Relaxed structures: Mg5Zn

Films of Mg5Zn with (110) faces were cut to different thicknesses. Each has the bulk's composition, and bare surfaces. The in-plane lattice was held at the bulk's, and all atoms relaxed.

Mg5Zn (P4/mmm), relaxed in r2SCAN:
{"group": "P4/mmm", "cell": {"a": 3.162, "c": 12.571}, "sites": [["Mg", "1a", 0, 0, 0], ["Mg", "2g", 0, 0, 0.3613], ["Mg", "2h", 0.5, 0.5, 0.1801], ["Zn", "1d", 0.5, 0.5, 0.5]]}

Mg5Zn (P4/mmm), relaxed in PBEsol:
{"group": "P4/mmm", "cell": {"a": 3.156, "c": 12.57}, "sites": [["Mg", "1a", 0, 0, 0], ["Mg", "2g", 0, 0, 0.3613], ["Mg", "2h", 0.5, 0.5, 0.1799], ["Zn", "1d", 0.5, 0.5, 0.5]]}

The (110) surface of Mg5Zn (P4/mmm), 4.5 Å film, relaxed in r2SCAN:
12
Lattice="12.5822 0 0 0 4.4701 0 0 0 15.232" pbc="T T F"
Mg 4.625 2.235 6.409
Mg 7.957 2.235 6.409
Mg 2.348 0 6.555
Zn 6.291 0 6.595
Mg 10.234 0 6.555
Mg 0 2.235 6.593
Mg 0 0 8.639
Zn 6.291 2.235 8.637
Mg 2.348 2.235 8.677
Mg 10.234 2.235 8.677
Mg 4.625 0 8.823
Mg 7.957 0 8.823

The (110) surface of Mg5Zn (P4/mmm), 4.5 Å film, relaxed in PBEsol:
12
Lattice="12.6004 0 0 0 4.4579 0 0 0 15.232" pbc="T T F"
Mg 4.572 2.229 6.39
Mg 8.029 2.229 6.39
Mg 2.298 0 6.535
Mg 10.302 0 6.535
Mg 0 2.229 6.568
Zn 6.3 0 6.673
Zn 6.3 2.229 8.56
Mg 0 0 8.664
Mg 2.298 2.229 8.697
Mg 10.302 2.229 8.697
Mg 4.572 0 8.842
Mg 8.029 0 8.842

The (110) surface of Mg5Zn (P4/mmm), 6.7 Å film, relaxed in r2SCAN:
18
Lattice="12.5822 0 0 0 4.4701 0 0 0 17.4641" pbc="T T F"
Mg 4.676 2.235 6.43
Mg 7.907 2.235 6.43
Zn 6.291 0 6.482
Mg 2.334 0 6.592
Mg 10.248 0 6.592
Mg 0 2.235 6.631
Mg 0 0 8.732
Mg 4.608 0 8.732
Mg 7.975 0 8.732
Mg 2.377 2.235 8.732
Zn 6.291 2.235 8.732
Mg 10.205 2.235 8.732
Mg 0 2.235 10.833
Mg 2.334 0 10.872
Mg 10.248 0 10.872
Zn 6.291 0 10.982
Mg 4.676 2.235 11.034
Mg 7.907 2.235 11.034

The (110) surface of Mg5Zn (P4/mmm), 6.7 Å film, relaxed in PBEsol:
18
Lattice="12.6004 0 0 0 4.4579 0 0 0 17.4641" pbc="T T F"
Mg 4.675 2.229 6.423
Mg 7.926 2.229 6.423
Zn 6.3 0 6.511
Mg 2.335 0 6.573
Mg 10.265 0 6.573
Mg 0 2.229 6.618
Mg 0 0 8.732
Mg 4.599 0 8.732
Mg 8.001 0 8.732
Mg 2.372 2.229 8.732
Zn 6.3 2.229 8.732
Mg 10.228 2.229 8.732
Mg 0 2.229 10.846
Mg 2.335 0 10.891
Mg 10.265 0 10.891
Zn 6.3 0 10.953
Mg 4.675 2.229 11.041
Mg 7.926 2.229 11.041

The (110) surface of Mg5Zn (P4/mmm), 8.9 Å film, relaxed in r2SCAN:
24
Lattice="12.5822 0 0 0 4.4701 0 0 0 19.6961" pbc="T T F"
Zn 6.291 0 6.339
Mg 4.666 2.235 6.337
Mg 7.916 2.235 6.337
Mg 2.357 0 6.544
Mg 10.226 0 6.544
Mg 0 2.235 6.611
Mg 4.636 0 8.697
Mg 7.946 0 8.697
Mg 2.388 2.235 8.736
Zn 6.291 2.235 8.686
Mg 10.194 2.235 8.736
Mg 0 0 8.772
Mg 0 2.235 10.924
Mg 2.388 0 10.96
Zn 6.291 0 11.01
Mg 10.194 0 10.96
Mg 4.636 2.235 10.999
Mg 7.946 2.235 10.999
Mg 0 0 13.085
Mg 2.357 2.235 13.152
Mg 10.226 2.235 13.152
Mg 4.666 0 13.359
Mg 7.916 0 13.359
Zn 6.291 2.235 13.357

The (110) surface of Mg5Zn (P4/mmm), 8.9 Å film, relaxed in PBEsol:
24
Lattice="12.6004 0 0 0 4.4579 0 0 0 19.6961" pbc="T T F"
Mg 4.66 2.229 6.332
Mg 7.941 2.229 6.332
Zn 6.3 0 6.396
Mg 2.366 0 6.526
Mg 10.234 0 6.526
Mg 0 2.229 6.587
Mg 4.629 0 8.713
Mg 7.971 0 8.713
Mg 2.378 2.229 8.734
Zn 6.3 2.229 8.671
Mg 10.223 2.229 8.734
Mg 0 0 8.766
Mg 0 2.229 10.93
Mg 2.378 0 10.962
Zn 6.3 0 11.025
Mg 10.223 0 10.962
Mg 4.629 2.229 10.983
Mg 7.971 2.229 10.983
Mg 0 0 13.109
Mg 2.366 2.229 13.17
Mg 10.234 2.229 13.17
Zn 6.3 2.229 13.3
Mg 4.66 0 13.364
Mg 7.941 0 13.364

The (110) surface of Mg5Zn (P4/mmm), 11.2 Å film, relaxed in r2SCAN:
30
Lattice="12.5822 0 0 0 4.4701 0 0 0 21.9282" pbc="T T F"
Mg 4.661 2.235 6.426
Mg 7.921 2.235 6.426
Mg 2.329 0 6.533
Zn 6.291 0 6.495
Mg 10.253 0 6.533
Mg 0 2.235 6.558
Mg 0 0 8.738
Mg 4.577 0 8.732
Mg 8.005 0 8.732
Mg 2.314 2.235 8.726
Zn 6.291 2.235 8.746
Mg 10.268 2.235 8.726
Mg 2.294 0 10.964
Zn 6.291 0 10.964
Mg 10.288 0 10.964
Mg 0 2.235 10.964
Mg 4.571 2.235 10.964
Mg 8.011 2.235 10.964
Mg 0 0 13.191
Mg 4.577 0 13.196
Mg 8.005 0 13.196
Mg 2.314 2.235 13.203
Zn 6.291 2.235 13.182
Mg 10.268 2.235 13.203
Mg 2.329 0 15.395
Zn 6.291 0 15.433
Mg 10.253 0 15.395
Mg 0 2.235 15.37
Mg 4.661 2.235 15.502
Mg 7.921 2.235 15.502

The (110) surface of Mg5Zn (P4/mmm), 11.2 Å film, relaxed in PBEsol:
30
Lattice="12.6004 0 0 0 4.4579 0 0 0 21.9282" pbc="T T F"
Mg 4.653 2.229 6.447
Mg 7.947 2.229 6.447
Mg 2.325 0 6.527
Zn 6.3 0 6.53
Mg 10.275 0 6.527
Mg 0 2.229 6.546
Mg 0 0 8.723
Mg 4.559 0 8.749
Mg 8.042 0 8.749
Mg 2.296 2.229 8.721
Mg 10.304 2.229 8.721
Zn 6.3 2.229 8.78
Mg 2.273 0 10.964
Zn 6.3 0 10.964
Mg 10.327 0 10.964
Mg 0 2.229 10.964
Mg 4.548 2.229 10.964
Mg 8.052 2.229 10.964
Zn 6.3 2.229 13.148
Mg 0 0 13.205
Mg 4.559 0 13.179
Mg 8.042 0 13.179
Mg 2.296 2.229 13.207
Mg 10.304 2.229 13.207
Mg 2.325 0 15.402
Zn 6.3 0 15.399
Mg 10.275 0 15.402
Mg 0 2.229 15.382
Mg 4.653 2.229 15.481
Mg 7.947 2.229 15.481
